Relaxed structures: In4P2AsSb

In In4P2AsSb, a fraction x of the In atoms was replaced by Al. Every composition used one cell of 8 atoms with 4 of these sites, and the atoms and the lattice relaxed.

In4P2AsSb (Pm), relaxed in revTPSS (VASP):
{"group": "Pm", "cell": {"a": 7.505, "b": 4.329, "c": 7.519, "beta": 109.39}, "sites": [["As", "1b", 0.3769, 0.5, 0.6276], ["In", "1a", 0.007, 0, 0.0192], ["In", "1a", 0.4847, 0, 0.4881], ["In", "1b", 0.0074, 0.5, 0.4829], ["In", "1b", 0.501, 0.5, 0.0079], ["P", "1a", 0.3744, 0, 0.1246], ["P", "1b", 0.8737, 0.5, 0.1228], ["Sb", "1a", 0.8749, 0, 0.627]]}

In4P2AsSb (Pm), relaxed in LDA (CP2K):
{"group": "Pm", "cell": {"a": 7.406, "b": 4.274, "c": 7.422, "beta": 109.4}, "sites": [["As", "1b", 0.3769, 0.5, 0.6275], ["In", "1a", 0.0069, 0, 0.0191], ["In", "1a", 0.4849, 0, 0.488], ["In", "1b", 0.007, 0.5, 0.4829], ["In", "1b", 0.5012, 0.5, 0.0081], ["P", "1a", 0.3744, 0, 0.1246], ["P", "1b", 0.8738, 0.5, 0.1228], ["Sb", "1a", 0.875, 0, 0.6269]]}

AlIn3P2AsSb (Pm), relaxed in PBEsol (VASP):
{"group": "Pm", "cell": {"a": 7.316, "b": 4.221, "c": 7.381, "beta": 109.25}, "sites": [["Al", "1a", 0.0096, 0, 0.0238], ["As", "1b", 0.3757, 0.5, 0.6269], ["In", "1a", 0.4864, 0, 0.4867], ["In", "1b", 0.003, 0.5, 0.4786], ["In", "1b", 0.4999, 0.5, 0.006], ["P", "1a", 0.3601, 0, 0.1207], ["P", "1b", 0.8838, 0.5, 0.1132], ["Sb", "1a", 0.8814, 0, 0.644]]}

AlIn3P2AsSb (Pm), relaxed in revTPSS (VASP):
{"group": "Pm", "cell": {"a": 7.347, "b": 4.234, "c": 7.423, "beta": 109.26}, "sites": [["Al", "1a", 0.0097, 0, 0.0231], ["As", "1b", 0.3757, 0.5, 0.6276], ["In", "1a", 0.4866, 0, 0.4874], ["In", "1b", 0.003, 0.5, 0.4783], ["In", "1b", 0.4998, 0.5, 0.006], ["P", "1a", 0.3586, 0, 0.121], ["P", "1b", 0.8849, 0.5, 0.1124], ["Sb", "1a", 0.8816, 0, 0.6442]]}

Al2In2P2AsSb (Pm), relaxed in r2SCAN (VASP):
{"group": "Pm", "cell": {"a": 7.229, "b": 4.179, "c": 7.241, "beta": 109.74}, "sites": [["Al", "1b", 0.007, 0.5, 0.4812], ["Al", "1b", 0.5021, 0.5, 0.0092], ["As", "1b", 0.3655, 0.5, 0.6377], ["In", "1a", 0.0068, 0, 0.019], ["In", "1a", 0.4836, 0, 0.4893], ["P", "1a", 0.3865, 0, 0.1141], ["P", "1b", 0.8642, 0.5, 0.1334], ["Sb", "1a", 0.8843, 0, 0.6162]]}

Al2In2P2AsSb (Pm), relaxed in revTPSS (VASP):
{"group": "Pm", "cell": {"a": 7.23, "b": 4.184, "c": 7.244, "beta": 109.74}, "sites": [["Al", "1b", 0.0068, 0.5, 0.4808], ["Al", "1b", 0.5025, 0.5, 0.0097], ["As", "1b", 0.3654, 0.5, 0.6386], ["In", "1a", 0.0072, 0, 0.0189], ["In", "1a", 0.4828, 0, 0.4893], ["P", "1a", 0.3874, 0, 0.1134], ["P", "1b", 0.8638, 0.5, 0.1331], ["Sb", "1a", 0.8841, 0, 0.6161]]}

Al2In2P2AsSb (Pm), relaxed in LDA (CP2K):
{"group": "Pm", "cell": {"a": 7.145, "b": 4.138, "c": 7.158, "beta": 109.54}, "sites": [["Al", "1b", 0.0067, 0.5, 0.4817], ["Al", "1b", 0.5022, 0.5, 0.0092], ["As", "1b", 0.3655, 0.5, 0.6378], ["In", "1a", 0.0068, 0, 0.0188], ["In", "1a", 0.4837, 0, 0.4892], ["P", "1a", 0.3861, 0, 0.1141], ["P", "1b", 0.8644, 0.5, 0.1331], ["Sb", "1a", 0.8845, 0, 0.6161]]}

Al3InP2AsSb (Pm), relaxed in PBEsol (VASP):
{"group": "Pm", "cell": {"a": 7.08, "b": 4.102, "c": 7.107, "beta": 109.51}, "sites": [["Al", "1a", 0.4869, 0, 0.4815], ["Al", "1b", 0.0107, 0.5, 0.5021], ["Al", "1b", 0.4835, 0.5, 0.011], ["As", "1b", 0.6272, 0.5, 0.3778], ["In", "1a", 0.0187, 0, 0.0063], ["P", "1a", 0.129, 0, 0.3888], ["P", "1b", 0.133, 0.5, 0.8629], ["Sb", "1a", 0.6111, 0, 0.8694]]}

Al3InP2AsSb (Pm), relaxed in revTPSS (VASP):
{"group": "Pm", "cell": {"a": 7.094, "b": 4.111, "c": 7.132, "beta": 109.56}, "sites": [["Al", "1a", 0.4869, 0, 0.482], ["Al", "1b", 0.0098, 0.5, 0.5018], ["Al", "1b", 0.4837, 0.5, 0.0108], ["As", "1b", 0.6261, 0.5, 0.3773], ["In", "1a", 0.0193, 0, 0.0069], ["P", "1a", 0.1292, 0, 0.3903], ["P", "1b", 0.1336, 0.5, 0.8615], ["Sb", "1a", 0.6112, 0, 0.8696]]}

Al4P2AsSb (Pm), relaxed in r2SCAN (VASP):
{"group": "Pm", "cell": {"a": 6.979, "b": 4.029, "c": 6.989, "beta": 109.4}, "sites": [["Al", "1a", 0.0078, 0, 0.022], ["Al", "1a", 0.4822, 0, 0.4869], ["Al", "1b", 0.0085, 0.5, 0.481], ["Al", "1b", 0.5013, 0.5, 0.0083], ["As", "1b", 0.3768, 0.5, 0.6268], ["P", "1a", 0.3744, 0, 0.1249], ["P", "1b", 0.8742, 0.5, 0.1232], ["Sb", "1a", 0.8749, 0, 0.6269]]}

Al4P2AsSb (Pm), relaxed in revTPSS (VASP):
{"group": "Pm", "cell": {"a": 6.983, "b": 4.032, "c": 6.996, "beta": 109.37}, "sites": [["Al", "1a", 0.0078, 0, 0.0219], ["Al", "1a", 0.4821, 0, 0.4871], ["Al", "1b", 0.0086, 0.5, 0.4802], ["Al", "1b", 0.5011, 0.5, 0.009], ["As", "1b", 0.3772, 0.5, 0.6277], ["P", "1a", 0.3744, 0, 0.125], ["P", "1b", 0.8736, 0.5, 0.1223], ["Sb", "1a", 0.875, 0, 0.6267]]}
